Relaxed structures: ZnGeO2

In ZnGeO2 at 3 GPa, every Zn atom was replaced by Mg, Cu or Pb. Each began in the structure of ZnGeO2, and the atoms and the lattice relaxed at 3 GPa within its symmetry.

MgGeO2 (C2/m), at 3 GPa, relaxed in rev-vdW-DF2 (VASP):
{"group": "C2/m", "cell": {"a": 4.287, "b": 4.204, "c": 10.363, "beta": 92.47}, "sites": [["Ge", "4i", 0.181, 0, 0.3738], ["Mg", "4i", 0.2388, 0.5, 0.9012], ["O", "4i", 0.2402, 0, 0.8967], ["O", "4i", 0.2496, 0.5, 0.4333]]}

CuGeO2 (C2/m), at 3 GPa, relaxed in rev-vdW-DF2 (VASP):
{"group": "C2/m", "cell": {"a": 4.559, "b": 4.096, "c": 9.301, "beta": 94.9}, "sites": [["Cu", "4i", 0.208, 0, 0.3878], ["Ge", "4i", 0.1514, 0.5, 0.8571], ["O", "4i", 0.2344, 0.5, 0.3916], ["O", "4i", 0.2452, 0.5, 0.0787]]}

PbGeO2 (C2/m), at 3 GPa, relaxed in rev-vdW-DF2 (VASP):
{"group": "C2/m", "cell": {"a": 4.837, "b": 4.75, "c": 11.123, "beta": 94.37}, "sites": [["Ge", "4i", 0.1952, 0.5, 0.108], ["O", "4i", 0.2093, 0.5, 0.9352], ["O", "4i", 0.2377, 0.5, 0.4257], ["Pb", "4i", 0.2256, 0, 0.3702]]}
